Relaxed structures from a DFT study of Au on Ti's site in TiO2 (I41/amd)

They can include metastable forms and reference structures, such as a clean host or a free molecule. Learned potentials proposed many of the starting structures, and made any amorphous part.

A periodic cell (AuO48Ti23, charge -1), relaxed in r2SCAN:
72
Lattice="0 0 9.58 -7.5551 7.5551 0 -9.4438 -1.8888 4.79" pbc="T T T"
Ti -7.551 6.577 1.149
Ti -3.786 2.809 1.247
O -5.645 2.836 1.636
O -9.429 6.669 1.591
O -7.555 2.875 3.195
O -11.322 6.645 3.18
O -7.539 6.667 3.156
O -3.817 2.872 3.26
Ti -5.654 -0.962 3.578
Ti -5.697 2.83 3.631
Ti -9.424 6.59 3.598
Ti -9.449 2.736 3.655
O -9.406 4.762 3.945
O -5.721 0.926 4.019
O -1.857 0.979 4.012
O -13.214 4.705 4.004
O -5.684 4.725 4.006
O -9.432 -1.038 5.292
O -9.467 2.859 5.5
O -5.618 -0.967 5.564
O -13.183 2.813 5.611
O -5.717 2.814 5.607
O -9.491 6.603 5.562
Ti -1.9 0.898 5.942
Ti -9.447 4.639 5.936
Ti -5.673 0.898 6.007
Ti -13.213 4.705 5.991
Ti -5.654 4.71 5.997
O -3.806 0.936 6.368
O -15.108 4.723 6.376
O -11.33 4.722 6.399
O -7.557 4.744 6.384
Au -9.451 0.449 6.522
O -11.39 0.688 6.574
O -7.508 0.696 6.561
O -1.895 0.899 7.912
O -5.619 1 8.012
O -9.448 4.607 7.976
O -5.648 4.707 7.972
O -13.229 4.773 7.963
O -9.44 1.4 8.27
Ti -7.567 4.744 8.349
Ti -3.742 0.952 8.374
Ti -15.107 4.73 8.374
Ti -11.317 4.736 8.376
Ti -11.402 1.01 8.525
Ti -7.473 1.019 8.509
O -7.564 6.55 8.724
O -7.559 -0.93 8.798
O -3.697 2.833 8.826
O -11.511 2.891 8.841
O -11.297 6.615 8.779
O -7.377 2.864 8.854
O -3.834 0.945 10.352
O -11.356 0.969 10.446
O -7.521 0.952 10.444
O -15.061 4.705 10.359
O -7.568 4.739 10.385
O -11.312 4.76 10.386
Ti -7.518 -0.977 10.752
Ti -11.31 2.885 10.823
Ti -7.574 2.865 10.82
Ti -11.305 6.627 10.777
O -9.433 -1.012 11.036
O -9.439 2.876 11.116
O -5.639 -0.95 11.168
O -13.227 2.828 11.203
O -7.524 -1.022 12.712
O -11.331 2.889 12.771
Ti -9.432 -0.884 12.993
O -9.432 0.918 13.176
Ti -13.22 2.817 13.18

A periodic cell (AuO48Ti23, charge +1), relaxed in r2SCAN:
72
Lattice="0 0 9.58 -7.5551 7.5551 0 -9.4438 -1.8888 4.79" pbc="T T T"
Ti -3.835 2.83 1.138
Ti -7.549 6.55 1.274
O -5.675 2.831 1.593
O -9.453 6.603 1.631
O -7.544 2.827 3.19
O -3.771 2.829 3.158
O -11.333 6.592 3.199
O -7.555 6.592 3.209
Ti -5.669 -0.967 3.595
Ti -9.441 2.889 3.58
Ti -5.672 2.85 3.596
Ti -9.467 6.62 3.604
O -9.441 0.933 4.009
O -5.653 0.939 3.988
O -1.898 0.931 4.012
O -13.21 4.712 4.001
O -9.435 4.711 4.037
O -5.661 4.718 4.002
O -9.411 -1.004 5.6
O -5.666 -0.956 5.575
O -13.222 2.832 5.574
O -5.63 2.838 5.567
O -9.463 2.88 5.597
O -9.424 6.616 5.606
Ti -5.606 0.931 5.927
Au -9.444 0.941 5.994
Ti -1.868 0.955 5.998
Ti -13.217 4.714 5.995
Ti -5.666 4.711 5.995
Ti -9.442 4.775 6.059
O -11.383 0.901 6.389
O -3.765 0.932 6.385
O -7.497 0.974 6.391
O -15.099 4.69 6.416
O -11.337 4.747 6.415
O -7.541 4.73 6.419
O -9.439 0.948 7.984
O -5.661 0.926 7.955
O -1.886 0.927 7.979
O -13.214 4.711 7.993
O -9.432 4.704 7.998
O -5.654 4.714 7.987
Ti -11.39 0.942 8.408
Ti -7.482 0.93 8.407
Ti -3.762 0.915 8.382
Ti -15.091 4.719 8.393
Ti -11.339 4.71 8.394
Ti -7.524 4.699 8.397
O -7.539 -0.955 8.793
O -11.341 2.826 8.796
O -7.525 2.829 8.804
O -3.769 2.82 8.776
O -11.316 6.596 8.792
O -7.551 6.603 8.824
O -11.327 0.942 10.369
O -7.567 0.933 10.368
O -3.811 0.928 10.357
O -15.111 4.717 10.38
O -11.329 4.718 10.382
O -7.569 4.708 10.395
Ti -7.533 -0.969 10.783
Ti -11.347 2.846 10.783
Ti -7.568 2.811 10.784
Ti -11.327 6.609 10.782
O -9.434 -0.93 11.202
O -5.663 -0.948 11.188
O -13.219 2.839 11.187
O -9.446 2.822 11.199
O -7.545 -0.973 12.769
O -11.328 2.83 12.768
Ti -9.431 -1.021 13.163
Ti -13.206 2.838 13.173

A periodic cell (AuO48Ti23, charge +3), relaxed in r2SCAN:
72
Lattice="0 0 9.58 -7.5551 7.5551 0 -9.4438 -1.8888 4.79" pbc="T T T"
Ti -3.898 2.862 1.143
Ti -7.502 6.424 1.275
O -5.718 2.864 1.608
O -9.371 6.83 1.589
O -7.603 2.76 3.186
O -3.817 2.816 3.19
O -7.533 6.547 3.221
O -11.287 6.603 3.154
Ti -5.622 -0.975 3.567
Ti -5.739 2.806 3.601
Ti -9.502 2.955 3.561
Ti -9.418 6.684 3.584
O -9.564 0.91 4.014
O -5.608 0.922 3.962
O -1.822 0.992 3.997
O -13.216 4.724 3.981
O -5.667 4.677 4.03
O -9.428 4.758 3.993
O -13.249 2.839 5.55
O -9.539 2.943 5.539
O -5.587 -0.977 5.557
O -5.876 2.76 5.595
O -9.468 6.66 5.575
O -8.733 -0.789 5.907
Ti -5.48 0.889 5.909
Au -9.539 1.037 5.992
Ti -1.84 0.998 5.965
Ti -5.703 4.649 5.995
Ti -13.2 4.699 5.987
Ti -9.473 4.839 6.04
O -7.714 0.226 6.078
O -3.748 1.005 6.347
O -11.446 1.049 6.436
O -15.081 4.645 6.415
O -11.338 4.745 6.424
O -7.581 4.765 6.431
O -5.802 0.944 7.811
O -1.914 0.941 7.965
O -9.415 1.068 7.968
O -13.225 4.718 7.989
O -9.452 4.797 8
O -5.702 4.773 7.99
Ti -11.455 1.005 8.413
Ti -3.771 0.955 8.385
Ti -15.08 4.674 8.407
Ti -7.565 4.715 8.378
Ti -11.355 4.753 8.401
Ti -7.559 0.907 8.506
O -7.566 -0.977 8.805
O -3.856 2.839 8.763
O -11.375 2.87 8.805
O -7.549 2.858 8.799
O -11.384 6.645 8.776
O -7.557 6.742 8.952
O -3.821 0.972 10.333
O -7.557 0.918 10.365
O -11.323 0.971 10.375
O -15.101 4.681 10.396
O -7.624 4.692 10.418
O -11.274 4.762 10.392
Ti -7.451 -1.05 10.776
Ti -7.608 2.783 10.797
Ti -11.377 2.88 10.778
Ti -11.26 6.649 10.77
O -9.418 -0.945 11.19
O -5.627 -0.944 11.158
O -13.261 2.773 11.165
O -9.472 2.824 11.18
O -7.524 -0.942 12.75
O -11.369 2.868 12.751
Ti -9.408 -0.944 13.048
Ti -13.252 2.855 13.154

A periodic cell (AuO48Ti23, charge -3), relaxed in r2SCAN:
72
Lattice="0 0 9.58 -7.5551 7.5551 0 -9.4438 -1.8888 4.79" pbc="T T T"
Ti -7.56 6.689 1.14
Ti -3.802 2.801 1.238
O -5.654 2.79 1.592
O -9.452 6.632 1.585
O -7.53 2.982 3.088
O -3.849 2.982 3.238
O -11.359 6.666 3.162
O -7.562 6.674 3.188
Ti -9.381 2.803 3.523
Ti -5.676 -0.936 3.595
O -9.363 0.987 3.579
Ti -5.666 2.84 3.61
Ti -9.445 6.618 3.572
O -9.581 4.801 3.942
O -5.721 0.954 3.995
O -13.2 4.708 4.011
O -5.715 4.752 4.02
O -2.036 0.921 4.102
O -8.894 3.014 5.388
O -9.367 -0.98 5.506
O -5.655 -0.955 5.58
O -13.2 2.812 5.606
O -5.689 2.843 5.596
O -9.403 6.602 5.596
Ti -9.417 4.751 5.948
Ti -5.745 0.95 6.038
Au -10.25 1.721 5.984
Ti -13.215 4.714 5.986
Ti -5.672 4.759 5.988
Ti -1.888 0.934 6.053
O -3.781 0.9 6.422
O -15.098 4.708 6.395
O -11.312 4.697 6.367
O -7.509 4.885 6.423
O -7.519 0.888 6.467
O -11.522 0.347 6.592
O -9.442 4.648 7.949
O -1.876 0.943 8.019
O -5.642 0.97 8.015
O -13.205 4.703 7.962
O -5.64 4.681 7.999
Ti -7.647 0.928 8.303
Ti -11.293 0.883 8.445
O -9.48 0.857 8.402
Ti -3.798 0.926 8.375
Ti -15.118 4.738 8.376
Ti -11.314 4.694 8.385
Ti -7.539 4.742 8.385
O -7.553 2.821 8.747
O -7.591 6.586 8.747
O -7.485 -0.954 8.79
O -11.355 2.822 8.809
O -3.706 2.831 8.815
O -11.288 6.585 8.765
O -3.952 0.897 10.338
O -7.498 4.726 10.341
O -7.507 0.94 10.427
O -15.06 4.729 10.357
O -11.361 4.724 10.354
O -11.398 0.939 10.463
Ti -7.542 2.835 10.712
Ti -7.589 -0.908 10.776
Ti -11.326 2.826 10.778
Ti -11.369 6.616 10.774
O -9.437 -0.988 11.129
O -9.434 2.903 11.087
O -5.673 -0.998 11.196
O -13.224 2.856 11.199
O -11.321 2.861 12.743
O -7.544 -1.005 12.764
Ti -13.197 2.815 13.171
Ti -9.422 -0.848 13.251

A periodic cell (AuO48Ti23, charge -2, atomic moments summing to 1 μB), relaxed in r2SCAN:
72
Lattice="0 0 9.58 -7.5551 7.5551 0 -9.4438 -1.8888 4.79" pbc="T T T"
Ti -3.781 2.841 1.238
Ti -7.551 6.602 1.17
O -5.672 2.848 1.622
O -9.446 6.589 1.595
O -3.827 2.839 3.246
O -7.561 2.881 3.177
O -11.339 6.637 3.186
O -7.547 6.671 3.179
Ti -9.436 2.788 3.516
Ti -5.663 -0.943 3.597
Ti -5.656 2.824 3.609
Ti -9.435 6.599 3.583
O -9.44 4.774 3.948
O -5.715 0.934 4.013
O -1.944 0.95 4.02
O -13.222 4.72 4.005
O -5.697 4.727 4.005
O -9.428 -1.045 5.465
O -9.452 2.936 5.466
O -5.659 -0.95 5.586
O -13.234 2.841 5.585
O -5.661 2.835 5.596
O -9.476 6.615 5.57
Au -9.444 0.948 5.877
Ti -5.665 0.94 6.027
Ti -1.904 0.943 5.989
Ti -13.223 4.723 5.99
Ti -9.453 4.736 5.958
Ti -5.672 4.721 5.991
O -3.775 0.926 6.412
O -15.105 4.711 6.399
O -11.341 4.739 6.398
O -7.558 4.75 6.387
O -11.43 0.946 6.516
O -7.456 0.932 6.519
O -5.61 0.947 8.038
O -1.88 0.89 7.963
O -13.22 4.718 7.974
O -9.45 4.654 7.966
O -5.658 4.688 7.975
Ti -11.278 0.935 8.442
Ti -7.601 0.947 8.444
Ti -3.783 0.948 8.401
Ti -15.111 4.718 8.386
Ti -11.328 4.72 8.386
Ti -7.56 4.731 8.373
O -9.44 0.952 8.463
O -7.562 6.555 8.739
O -7.495 -0.96 8.811
O -11.39 2.846 8.811
O -7.502 2.824 8.813
O -3.716 2.84 8.805
O -11.3 6.601 8.795
O -3.792 0.944 10.386
O -15.073 4.707 10.37
O -11.373 4.738 10.369
O -7.521 4.721 10.363
O -7.492 0.936 10.46
O -11.391 0.953 10.458
Ti -7.547 -0.952 10.778
Ti -11.346 2.843 10.778
Ti -7.545 2.839 10.775
Ti -11.332 6.614 10.781
O -9.437 -1.048 11.101
O -9.452 2.933 11.104
O -5.655 -0.965 11.194
O -13.236 2.852 11.191
O -7.542 -1 12.756
O -11.345 2.896 12.753
O -9.459 0.942 12.989
Ti -9.445 -0.905 13.096
Ti -13.22 2.826 13.175

A periodic cell (AuO48Ti23, atomic moments summing to 1 μB), relaxed in r2SCAN:
72
Lattice="0 0 9.58 -7.5551 7.5551 0 -9.4438 -1.8888 4.79" pbc="T T T"
Ti -3.824 2.83 1.167
Ti -7.549 6.546 1.236
O -5.68 2.835 1.605
O -9.454 6.586 1.615
O -7.558 2.83 3.187
O -3.801 2.829 3.19
O -11.337 6.631 3.193
O -7.55 6.616 3.195
Ti -5.663 -0.961 3.595
Ti -5.689 2.841 3.601
Ti -9.446 2.894 3.598
Ti -9.45 6.629 3.587
O -5.677 0.937 4.002
O -1.904 0.954 4.002
O -13.207 4.711 3.998
O -5.673 4.714 4.007
O -9.45 4.753 3.964
O -9.438 0.929 4.065
O -9.428 -1.1 5.542
O -9.455 2.978 5.538
O -5.666 -0.958 5.576
O -13.219 2.833 5.577
O -5.64 2.835 5.58
O -9.42 6.638 5.573
Ti -5.616 0.933 5.955
Ti -1.863 0.956 5.994
Ti -13.215 4.714 5.995
Ti -5.661 4.713 5.997
Ti -9.441 4.777 6.027
Au -9.441 0.943 6.073
O -11.407 0.927 6.431
O -3.761 0.936 6.394
O -7.473 0.95 6.434
O -15.095 4.668 6.411
O -7.539 4.745 6.404
O -11.339 4.77 6.413
O -5.631 0.916 7.985
O -1.874 0.92 7.975
O -13.216 4.714 7.988
O -9.436 4.681 7.984
O -5.648 4.68 7.982
O -9.437 0.956 8.058
Ti -11.402 0.944 8.41
Ti -7.472 0.927 8.413
Ti -3.746 0.921 8.389
Ti -15.101 4.715 8.386
Ti -11.332 4.713 8.389
Ti -7.536 4.697 8.379
O -7.53 -0.965 8.796
O -11.357 2.837 8.798
O -7.511 2.808 8.796
O -3.753 2.821 8.79
O -11.303 6.599 8.796
O -7.537 6.562 8.755
O -11.349 0.949 10.382
O -7.54 0.924 10.383
O -3.803 0.931 10.368
O -15.111 4.713 10.379
O -11.33 4.719 10.382
O -7.58 4.684 10.364
Ti -7.545 -0.971 10.785
Ti -11.335 2.844 10.783
Ti -7.573 2.809 10.776
Ti -11.331 6.606 10.784
O -5.664 -0.963 11.187
O -9.433 -0.916 11.186
O -9.448 2.805 11.182
O -13.218 2.85 11.189
O -7.544 -0.975 12.766
O -11.329 2.826 12.766
Ti -9.427 -1.01 13.184
Ti -13.21 2.831 13.173

A periodic cell (AuO48Ti23, charge +2, atomic moments summing to 0.8 μB), relaxed in r2SCAN:
72
Lattice="0 0 9.58 -7.5551 7.5551 0 -9.4438 -1.8888 4.79" pbc="T T T"
Ti -3.838 2.832 1.137
Ti -7.549 6.546 1.272
O -5.679 2.829 1.59
O -9.453 6.594 1.627
O -7.548 2.816 3.197
O -3.777 2.832 3.162
O -11.33 6.598 3.202
O -7.555 6.596 3.211
Ti -5.662 -0.962 3.598
Ti -5.677 2.849 3.598
Ti -9.442 2.907 3.58
Ti -9.463 6.624 3.601
O -9.441 0.936 4.015
O -5.651 0.939 3.985
O -1.885 0.936 4.005
O -13.207 4.713 3.994
O -9.432 4.717 4.034
O -5.664 4.716 3.998
O -9.419 -1.006 5.595
O -5.663 -0.956 5.578
O -13.228 2.834 5.576
O -5.633 2.838 5.57
O -9.454 2.881 5.599
O -9.428 6.619 5.607
Ti -5.603 0.931 5.927
Au -9.445 0.939 5.993
Ti -1.865 0.957 5.998
Ti -13.217 4.713 5.996
Ti -5.665 4.71 5.995
Ti -9.444 4.778 6.062
O -11.383 0.905 6.391
O -3.762 0.935 6.384
O -7.499 0.959 6.393
O -15.099 4.69 6.412
O -11.338 4.745 6.413
O -7.543 4.732 6.417
O -9.437 0.941 7.976
O -5.654 0.925 7.959
O -1.88 0.937 7.988
O -13.215 4.711 7.999
O -9.432 4.709 8.002
O -5.657 4.711 7.991
Ti -11.409 0.944 8.409
Ti -7.466 0.929 8.408
Ti -3.758 0.919 8.385
Ti -15.094 4.713 8.391
Ti -11.338 4.718 8.393
Ti -7.528 4.697 8.395
O -7.544 -0.956 8.784
O -11.326 2.825 8.787
O -7.534 2.824 8.795
O -3.77 2.82 8.773
O -11.312 6.6 8.789
O -7.548 6.598 8.818
O -11.329 0.944 10.368
O -7.568 0.931 10.367
O -3.81 0.93 10.363
O -15.113 4.718 10.383
O -11.335 4.716 10.383
O -7.57 4.704 10.396
Ti -7.533 -0.972 10.783
Ti -11.346 2.844 10.782
Ti -7.571 2.805 10.782
Ti -11.326 6.606 10.782
O -9.434 -0.932 11.203
O -5.665 -0.949 11.185
O -13.218 2.835 11.186
O -9.448 2.824 11.2
O -7.546 -0.962 12.779
O -11.327 2.826 12.779
Ti -9.429 -1.032 13.162
Ti -13.213 2.84 13.172

A periodic cell (AuO48Ti23, charge -1), relaxed in r2SCAN:
72
Lattice="0 0 9.58 -7.5551 7.5551 0 -9.4438 -1.8888 4.79" pbc="T T T"
Ti -3.784 2.838 1.187
Ti -7.554 6.623 1.187
O -5.656 2.866 1.581
O -9.45 6.605 1.597
O -3.791 2.829 3.173
O -7.539 2.889 3.154
O -11.337 6.627 3.176
O -7.552 6.662 3.173
Ti -9.423 2.797 3.487
Ti -5.669 -0.944 3.579
Ti -5.64 2.848 3.572
Ti -9.451 6.587 3.585
O -5.707 0.95 3.986
O -1.935 0.938 4.005
O -13.217 4.728 3.988
O -9.428 4.744 3.978
O -5.67 4.735 3.982
O -9.438 -0.973 5.5
O -9.441 2.882 5.497
O -5.668 -0.941 5.561
O -13.228 2.846 5.561
O -5.651 2.849 5.561
O -9.473 6.604 5.576
Ti -1.905 0.938 5.973
Au -9.447 0.959 5.977
Ti -5.669 0.951 5.968
Ti -13.225 4.727 5.971
Ti -9.452 4.733 5.979
Ti -5.677 4.727 5.974
O -11.373 0.948 6.447
O -3.795 0.927 6.371
O -7.517 0.961 6.446
O -15.107 4.729 6.385
O -11.341 4.735 6.386
O -7.553 4.756 6.386
O -1.902 0.907 7.939
O -5.654 0.96 7.968
O -13.22 4.733 7.96
O -9.447 4.674 7.958
O -5.661 4.726 7.964
Ti -3.808 0.947 8.359
Ti -15.105 4.732 8.372
Ti -11.337 4.724 8.374
Ti -7.547 4.762 8.374
Ti -11.282 0.936 8.455
O -9.441 0.967 8.473
Ti -7.595 0.959 8.455
O -7.503 -0.944 8.79
O -3.734 2.843 8.772
O -11.397 2.85 8.791
O -7.504 2.854 8.799
O -11.32 6.614 8.775
O -7.576 6.605 8.77
O -3.796 0.955 10.349
O -11.405 0.956 10.427
O -7.482 0.951 10.43
O -15.085 4.719 10.352
O -11.358 4.747 10.356
O -7.529 4.749 10.365
Ti -7.538 -0.951 10.767
Ti -11.356 2.86 10.763
Ti -7.543 2.861 10.755
Ti -11.328 6.627 10.762
O -9.444 -1.013 11.098
O -9.447 2.917 11.099
O -5.653 -0.95 11.173
O -13.236 2.862 11.173
O -7.544 -0.996 12.735
O -11.34 2.898 12.736
Ti -9.459 -0.891 13.073
O -9.45 0.949 13.052
Ti -13.214 2.838 13.156

A periodic cell (AuO48Ti23, charge -1), relaxed in r2SCAN:
72
Lattice="0 0 9.58 -7.5551 7.5551 0 -9.4438 -1.8888 4.79" pbc="T T T"
Ti -3.837 2.851 1.209
Ti -7.535 6.591 1.192
O -5.716 2.798 1.639
O -9.433 6.568 1.6
O -7.591 2.884 3.168
O -7.542 6.623 3.174
O -11.323 6.66 3.169
O -3.854 2.765 3.313
Ti -9.454 2.911 3.532
Ti -5.648 -0.937 3.594
Ti -5.69 2.82 3.62
Ti -9.442 6.652 3.575
O -9.444 0.949 3.762
O -5.742 0.933 4.017
O -1.858 0.972 3.986
O -13.213 4.725 3.971
O -5.681 4.731 3.991
O -9.467 4.776 3.971
O -9.516 -1.015 5.496
O -9.362 2.912 5.493
O -5.497 -0.97 5.553
O -5.725 2.834 5.604
O -13.391 2.864 5.553
O -9.478 6.628 5.568
Au -9.434 0.947 5.744
Ti -5.601 0.932 6.001
Ti -1.87 0.976 5.979
Ti -13.218 4.723 5.969
Ti -5.677 4.719 5.973
Ti -9.453 4.756 5.976
O -3.721 0.992 6.424
O -11.332 4.653 6.389
O -15.103 4.802 6.391
O -7.559 4.787 6.385
O -7.296 0.692 6.516
O -11.584 1.201 6.514
O -9.438 0.951 7.823
O -1.849 0.903 7.957
O -13.217 4.724 7.962
O -9.447 4.709 7.961
O -5.671 4.679 7.956
O -5.583 1.013 8.096
Ti -11.361 0.976 8.349
Ti -7.524 0.924 8.352
Ti -3.748 0.965 8.407
Ti -15.099 4.726 8.383
Ti -11.334 4.726 8.381
Ti -7.553 4.688 8.364
O -7.521 -0.949 8.809
O -11.352 2.849 8.807
O -7.564 2.82 8.774
O -3.695 2.853 8.81
O -11.299 6.611 8.781
O -7.525 6.569 8.761
O -7.609 0.942 10.388
O -11.281 0.959 10.39
O -3.723 0.952 10.39
O -15.067 4.721 10.364
O -11.374 4.735 10.365
O -7.524 4.714 10.354
Ti -7.522 -0.938 10.774
Ti -11.358 2.838 10.771
Ti -7.567 2.818 10.771
Ti -11.315 6.624 10.765
O -9.416 -0.998 11.145
O -9.462 2.902 11.145
O -5.644 -0.899 11.17
O -13.236 2.809 11.169
O -7.527 -0.993 12.757
O -11.355 2.883 12.754
Ti -9.43 -1.024 13.11
Ti -13.234 2.834 13.171

A periodic cell (AuO96Ti47, charge -1), relaxed in r2SCAN:
144
Lattice="0 -7.5551 9.58 0 7.5551 9.58 -11.3326 -7.5551 0" pbc="T T T"
O -3.777 -2.846 0.793
Ti -7.551 -4.776 1.223
O -5.673 -4.74 1.604
O -1.883 -0.93 1.581
O -9.388 -4.995 1.779
O -11.33 -8.446 3.144
O -7.514 -4.657 3.229
O -3.769 -4.695 3.175
O -3.761 -0.883 3.174
Ti -9.457 -8.458 3.582
Ti -5.644 -4.691 3.608
Ti -1.873 -0.912 3.581
Ti -9.375 -4.642 3.714
O -9.493 -6.571 4.039
O -5.668 -6.588 3.996
O -5.621 -2.803 4.007
O -1.876 -2.796 3.971
O -1.835 0.984 4.04
O -9.417 -8.478 5.572
O -5.675 -4.697 5.582
O -1.891 -4.692 5.557
O -5.645 -0.924 5.582
O -1.91 -0.926 5.571
O -9.397 -4.69 5.652
O -1.93 2.863 5.653
Ti -9.476 -10.361 5.991
Ti -9.446 -6.609 6.007
Ti -5.679 -6.59 5.982
Ti -9.419 -2.774 6.023
Ti -5.633 -2.807 5.998
Ti -1.849 -2.809 5.991
Ti -1.876 0.942 6.005
O -11.328 -10.324 6.329
O -11.329 -6.599 6.399
O -7.556 -6.604 6.402
O -3.799 -6.575 6.361
O -11.329 -2.809 6.369
O -7.524 -2.786 6.413
O -3.765 -2.827 6.404
O -3.769 0.951 6.403
O -1.907 -6.672 7.897
O -9.445 -10.369 7.962
O -9.431 -6.631 7.992
O -5.661 -6.616 7.968
O -9.424 -2.866 7.979
O -5.64 -2.87 7.993
O -1.879 -2.813 7.959
O -5.664 0.937 7.97
O -1.893 0.921 7.993
O -1.904 4.688 7.978
O -11.326 -12.321 8.394
Ti -7.584 -10.418 8.393
Ti -11.328 -6.658 8.405
Ti -7.551 -6.636 8.392
Ti -3.769 -6.628 8.356
Ti -11.331 -2.855 8.355
Ti -7.529 -2.853 8.383
Ti -3.742 -2.861 8.391
Ti -7.552 0.922 8.359
Ti -3.772 0.922 8.392
Ti -11.329 -10.501 8.461
O -11.33 -1.025 8.716
O -11.324 -8.492 8.769
O -7.533 -8.525 8.802
O -3.777 -8.516 8.778
O -11.327 -4.748 8.79
O -7.54 -4.742 8.792
O -3.723 -4.748 8.81
O -7.545 -0.964 8.779
O -3.792 -0.97 8.803
O -3.786 2.815 8.792
O -11.327 -14.286 10.084
O -3.847 -6.64 10.347
O -0.003 -2.834 10.31
O -7.489 0.912 10.35
O -7.617 -10.43 10.392
O -11.331 -6.631 10.382
O -7.545 -6.631 10.378
O -3.713 -2.874 10.393
O -7.554 -2.85 10.373
O -3.785 0.925 10.378
O -0.001 4.691 10.362
Ti -11.331 -4.786 10.75
Ti 0.001 -1.051 10.738
Ti -11.329 -1.02 10.699
Ti -7.554 -8.533 10.784
Ti -3.77 -8.511 10.77
Ti -3.779 -4.77 10.806
Ti -7.558 -4.744 10.772
Ti -7.557 -0.965 10.77
Ti -3.776 -0.973 10.786
Ti -3.773 2.817 10.771
O -5.663 -8.558 11.183
O -9.442 -8.512 11.19
O -9.439 -4.731 11.17
O -5.658 -4.739 11.186
O -5.667 -1.002 11.183
O -1.889 -0.956 11.191
O -9.446 -0.935 11.164
O -1.89 2.823 11.169
Au 0.001 -5.248 11.31
O -1.944 -5.004 11.358
O -11.331 -8.565 12.791
O -7.536 -8.455 12.76
O -11.331 -4.708 12.756
O -7.562 -4.697 12.757
O -3.817 -4.657 12.811
O -7.568 -0.886 12.754
O -3.794 -0.9 12.761
O 0 -4.283 13.05
Ti -9.449 -8.469 13.16
Ti -5.66 -8.477 13.166
Ti -9.453 -4.677 13.159
Ti -5.689 -4.692 13.189
Ti -5.671 -0.921 13.168
Ti -1.881 -0.924 13.159
Ti -1.878 2.873 13.157
Ti -1.956 -4.65 13.295
O -9.429 -6.589 13.538
O -1.901 0.965 13.537
O -9.278 -10.333 13.624
O -5.661 -6.588 13.578
O -9.454 -2.796 13.555
O -5.708 -2.804 13.587
O -2.053 -2.78 13.623
O -9.434 -4.692 15.138
O -9.426 -8.467 15.161
O -5.651 -4.698 15.163
O -5.681 -0.923 15.161
O -1.901 -0.915 15.161
Ti -9.416 -6.585 15.523
Ti -1.907 0.967 15.517
Ti -5.645 -6.592 15.562
Ti -5.694 -2.807 15.576
Ti -1.909 -2.779 15.604
O -11.329 -6.625 15.818
O -7.526 -6.577 15.944
O -7.561 -2.828 15.984
O -3.804 -2.786 15.992
O -9.418 -6.675 17.478
O -5.686 -2.869 17.573
Ti -11.33 -6.565 17.787
Ti -3.802 -2.849 17.964
O -7.599 -4.751 18.39
